Relaxed structures: Ca3Zn3BiSb2H3

In Ca3Zn3BiSb2H3, every Sb atom was replaced by P or As. Each began in the structure of Ca3Zn3BiSb2H3, and the atoms and the lattice relaxed within its symmetry.

Ca3Zn3BiSb2H3 (R3), relaxed in r2SCAN+SOC (our DFT code):
{"group": "R3", "cell": {"a": 7.553, "c": 14.548}, "sites": [["Bi", "3a", 0, 0, 0.813], ["Ca", "9b", 0.0016, 0.3398, 0.6668], ["H", "9b", 0.0027, 0.6687, 0.3177], ["Sb", "3a", 0, 0, 0.1495], ["Sb", "3a", 0, 0, 0.4815], ["Zn", "9b", 0.0068, 0.6721, 0.2031]]}

Ca3Zn3BiSb2H3 (R3), relaxed in PBEsol+D3 (SIESTA):
{"group": "R3", "cell": {"a": 7.541, "c": 13.858}, "sites": [["Bi", "3a", 0, 0, 0.1412], ["Ca", "9b", 0.0022, 0.3412, 0.9987], ["H", "9b", 0.0033, 0.6686, 0.6568], ["Sb", "3a", 0, 0, 0.4787], ["Sb", "3a", 0, 0, 0.8095], ["Zn", "9b", 0.0077, 0.6721, 0.5368]]}

Ca3Zn3BiP2H3 (R3), relaxed in PBEsol (our DFT code):
{"group": "R3", "cell": {"a": 7.095, "c": 13.977}, "sites": [["Bi", "3a", 0, 0, 0.8215], ["Ca", "9b", 0.0088, 0.3595, 0.6763], ["H", "9b", 0.0296, 0.6859, 0.316], ["P", "3a", 0, 0, 0.1497], ["P", "3a", 0, 0, 0.4729], ["Zn", "9b", 0.0394, 0.6996, 0.1952]]}

Ca3Zn3BiP2H3 (R3), relaxed in r2SCAN+SOC (our DFT code):
{"group": "R3", "cell": {"a": 7.135, "c": 14.295}, "sites": [["Bi", "3a", 0, 0, 0.8238], ["Ca", "9b", 0.0086, 0.3581, 0.6784], ["H", "9b", 0.0309, 0.6894, 0.313], ["P", "3a", 0, 0, 0.1488], ["P", "3a", 0, 0, 0.4741], ["Zn", "9b", 0.0394, 0.7004, 0.1952]]}

Ca3Zn3BiP2H3 (R3), relaxed in PBEsol+D3 (SIESTA):
{"group": "R3", "cell": {"a": 7.089, "c": 13.722}, "sites": [["Bi", "3a", 0, 0, 0.818], ["Ca", "9b", 0.0097, 0.3596, 0.6752], ["H", "9b", 0.0273, 0.6852, 0.3183], ["P", "3a", 0, 0, 0.1478], ["P", "3a", 0, 0, 0.4715], ["Zn", "9b", 0.0405, 0.7011, 0.1962]]}

Ca3Zn3BiAs2H3 (R3), relaxed in PBEsol (our DFT code):
{"group": "R3", "cell": {"a": 7.235, "c": 13.994}, "sites": [["As", "3a", 0, 0, 0.1486], ["As", "3a", 0, 0, 0.474], ["Bi", "3a", 0, 0, 0.8178], ["Ca", "9b", 0.007, 0.3546, 0.6728], ["H", "9b", 0.0218, 0.6817, 0.3181], ["Zn", "9b", 0.0288, 0.69, 0.1978]]}

Ca3Zn3BiAs2H3 (R3), relaxed in r2SCAN+SOC (our DFT code):
{"group": "R3", "cell": {"a": 7.273, "c": 14.314}, "sites": [["As", "3a", 0, 0, 0.1481], ["As", "3a", 0, 0, 0.4752], ["Bi", "3a", 0, 0, 0.8202], ["Ca", "9b", 0.0066, 0.3535, 0.6751], ["H", "9b", 0.0233, 0.6847, 0.3149], ["Zn", "9b", 0.029, 0.6909, 0.1977]]}

Ca3Zn3BiAs2H3 (R3), relaxed in PBEsol+D3 (SIESTA):
{"group": "R3", "cell": {"a": 7.236, "c": 13.739}, "sites": [["As", "3a", 0, 0, 0.1463], ["As", "3a", 0, 0, 0.4709], ["Bi", "3a", 0, 0, 0.8148], ["Ca", "9b", 0.0088, 0.3547, 0.6726], ["H", "9b", 0.0209, 0.6811, 0.3202], ["Zn", "9b", 0.0306, 0.6915, 0.1987]]}

Ca3Zn3BiAs2H3 (R3), held on the lattice of Ca3Zn3BiSb2H3, relaxed in r2SCAN (our DFT code):
{"group": "R3", "cell": {"a": 7.554, "c": 14.559}, "sites": [["As", "3a", 0, 0, 0.4794], ["As", "3a", 0, 0, 0.8107], ["Bi", "3a", 0, 0, 0.1561], ["Ca", "9b", 0.0023, 0.3564, 0.0107], ["H", "9b", 0.0029, 0.6408, 0.3125], ["Zn", "9b", 0.0296, 0.6925, 0.5303]]}

Ca3Zn3BiAs2H3 (R3), held on the lattice of Ca3Zn3BiSb2H3, relaxed in PBEsol (our DFT code):
{"group": "R3", "cell": {"a": 7.502, "c": 14.229}, "sites": [["As", "3a", 0, 0, 0.1479], ["As", "3a", 0, 0, 0.4761], ["Bi", "3a", 0, 0, 0.8201], ["Ca", "9b", 0.0039, 0.3566, 0.6747], ["H", "9b", 0.0232, 0.6885, 0.3158], ["Zn", "9b", 0.0293, 0.6911, 0.197]]}

Ca3Zn3BiAs2H3 (R3), held on the lattice of Ca3Zn3BiSb2H3, relaxed in r2SCAN+SOC (our DFT code):
{"group": "R3", "cell": {"a": 7.553, "c": 14.548}, "sites": [["As", "3a", 0, 0, 0.1461], ["As", "3a", 0, 0, 0.4774], ["Bi", "3a", 0, 0, 0.8224], ["Ca", "9b", 0.0023, 0.3559, 0.6775], ["H", "9b", 0.0028, 0.6415, 0.9792], ["Zn", "9b", 0.0295, 0.6925, 0.1969]]}

Ca3Zn3BiAs2H3 (R3), held on the lattice of Ca3Zn3BiSb2H3, relaxed in PBEsol+D3 (SIESTA):
{"group": "R3", "cell": {"a": 7.541, "c": 13.86}, "sites": [["As", "3a", 0, 0, 0.4793], ["As", "3a", 0, 0, 0.8076], ["Bi", "3a", 0, 0, 0.1489], ["Ca", "9b", 0.005, 0.3549, 0.0072], ["H", "9b", 0.0193, 0.6851, 0.6522], ["Zn", "9b", 0.0294, 0.6905, 0.5309]]}
